Crystal record: Rb4IrCuC4 (P-3m1)

The starting structure is that of Cs2PtC2 (P-3m1), with Cs replaced by Rb and Pt replaced by equal parts of Ir and Cu in one ordered arrangement.

Structure relaxed by PBEsol in the program VASP. Also run on that structure: the hybrid HSE03 (VASP). Relaxed separately: the machine-learned potential MACE-MPA-0.

Computing times, on virtual CPUs of a shared server
Method | k-points | One run
PBEsol (VASP) | 5×5×3 | not given
r2SCAN (Quantum ESPRESSO) | 5×5×3 | 14 min on 4 CPUs
HSE03 (VASP) | 3×3×2 | not given
MACE-MPA-0 | n/a | under 1 s on 1 CPU
One run is the wall time to compute the 10-atom cell from scratch, at fixed geometry with those k-points, plus any analysis of its bands, orbitals and charges, which differs between methods.

The HSE03 k-mesh misses a band edge, which was reached by a step of 0.22 eV along the PBEsol bands. Spin-orbit coupling is left out of the properties listed below, though the crystal holds Ir. The formation energy's elemental references include diamond-cubic C.

The crystal is trigonal (P-3m1). Its primitive cell in fractional coordinates:
a, b, c = 5.388, 5.388, 10.11 Å; α, β, γ = 90°, 90°, 120°
C 0 0 0.18
C 0 0 0.307
C 0 0 0.693
C 0 0 0.82
Cu 0 0 0
Rb 0.3333 0.6667 0.1778
Rb 0.6667 0.3333 0.3794
Rb 0.3333 0.6667 0.6206
Rb 0.6667 0.3333 0.8222
Ir 0 0 0.5

At 0 K, MACE-MPA-0 finds no imaginary vibration in a supercell of 40 atoms. In PBEsol it is unstable against its elements.

Property | Method and value
Band gap (eV) | PBEsol gives 0.68, HSE03 gives 1.09
Formation energy (eV/atom) | PBEsol gives 0.240, MACE-MPA-0 gives 0.097
Volume per atom (Å³) | PBEsol gives 25.42, MACE-MPA-0 gives 26.13
Bulk modulus (GPa) | MACE-MPA-0 gives 36
Harmonic-mean electron mass (m_e) | PBEsol gives 0.309
Harmonic-mean hole mass (m_e) | PBEsol gives 0.60

In PBEsol the gap is direct; the valence edge is mainly Ir d and C p.